HfTi2O (Cmmm)

The starting structure is a calculated one, made by putting other elements into a structure from the Materials Project or the Crystallography Open Database and relaxing it with the learned potential PET-OMat.

We optimised the atoms and lattice with plane-wave r2SCAN in our DFT code, keeping the symmetry. For comparison we relaxed it with the hybrid HSE06 (our DFT code).

Computing times, on virtual CPUs of a shared AMD EPYC server
Method | k-points | One run
r2SCAN (our DFT code) | 10×10×13 | 46 s on 1 CPU
r2SCAN+SOC (VASP) | 10×10×13 | not given
LAK (VASP) | 10×10×13 | not given
HSE06 (our DFT code) | 8×8×11 | 32 s on 4 CPUs
PBEsol+DMFT (w2dynamics) | 16×12×12 | not given
One run is the wall time to compute the 4-atom cell from scratch, at fixed geometry with those k-points, plus any analysis of its bands, orbitals and charges, which differs between methods. DMFT's k-points and times are for primitive cells, which can have fewer atoms, and one run covers its bands and all the iterations of its loop.

The plasma energy is the unscreened one, from the bands' slopes on the Fermi surface, which was sampled on a fine grid of its own, and not on the k-mesh. It is not the plasmon's energy, which is shifted by transitions between bands. Among metals that have been measured, Drude fits to optical data mostly come within 10% of such values for simple and noble metals. They are up to about 40% lower for transition metals and their compounds, and lower still for strongly correlated ones. The mean over directions is a root mean square. Spin-orbit coupling can matter with Hf: in tests on metals with 5d elements, it lowered the plasma energy by 5% typically and 17% at most. The resistivity is only the part that phonons cause in a perfect, ordered crystal, by the Boltzmann equation with harmonic phonons and no thermal expansion. In tests, half of 74 compounds measured 1.1 to 2 times r2SCAN's value, or 1.2 to 2.1 times PBEsol's, in part from their defects. A quarter measured more, carbides often several times as much, and a few about a third less than was computed. Oxides are less sure: in IrO₂, both functionals give only about a quarter of a clean crystal's value. Spin-orbit coupling is left out, and can matter with Hf: in tests with Ta, W, Re, Ir and Pt, leaving it out put the resistivity 4 to 36% low. The mean over directions is the inverse of the mean conductivity, and is near a polycrystal's value. HSE06 tends to make a metal's bands too wide and its moments too large, so a GGA is often nearer to measurement.

The crystal is orthorhombic, Cmmm (No. 65), with a = 4.629 Å, b = 8.332 Å, c = 3.008 Å. Its sites are O 2b (0, 1/2, 0); Ti 4j (0, 0.328, 1/2); Hf 2a (0, 0, 0).

At 0 K, r2SCAN finds no imaginary vibration in a supercell of 144 atoms.

Method | Formation energy (eV/atom) | Volume per atom (Å³) | Resistivity from phonons at 300 K (mean over directions), in μΩ cm | Drude plasma energy (mean over directions), in eV
r2SCAN | −1.563 | 14.50 | 23.2 | 3.82
HSE06 | −1.497 | 14.44 | n/a | n/a

It has no band gap in r2SCAN, and the states at the Fermi level are mainly Ti d and Hf d. It has none in HSE06 either. Dynamical mean-field theory (PBEsol+DMFT in w2dynamics; U = 4.6 eV and J = 0.57 eV on Ti d; a static U of 8 eV on O p) describes the paramagnet at 600 K. Such results depend on U and J, and some true Mott insulators stay metals. The paramagnet is a Fermi liquid. It has a mass enhancement of 1.1 and no large unscreened d moment.